Relaxed structures: Li2HfTa

Superlattices of Li2HfTa and Li2HfV were built with (010) interfaces. Each has n planes of Ta and then n of V, and n was varied. Indices refer to the conventional cell of the ordered crystal (Pmm2). On the hexagonal axes of the simpler crystal in which Hf and Ta aren't told apart, (010) is of the type {0001}. Each stands free: its atoms and lattice relaxed, so the two kinds of layer share one in-plane lattice. The two pure crystals are given unstrained, in the same structure.

Li4Hf2TaV (Pmm2), 2 + 2 superlattice, relaxed in PBEsol (VASP):
{"group": "Pmm2", "cell": {"a": 2.818, "b": 21.109, "c": 4.763}, "sites": [["Hf", "2h", 0.5, 0.1264, 0.1627], ["Hf", "2h", 0.5, 0.3766, 0.15], ["Li", "1a", 0, 0, 0.0032], ["Li", "1b", 0, 0.5, 0.9883], ["Li", "1c", 0.5, 0, 0.5188], ["Li", "1d", 0.5, 0.5, 0.5119], ["Li", "2g", 0, 0.2516, 0.999], ["Li", "2h", 0.5, 0.2538, 0.5177], ["Ta", "2g", 0, 0.1263, 0.6623], ["V", "2g", 0, 0.3762, 0.6638]]}
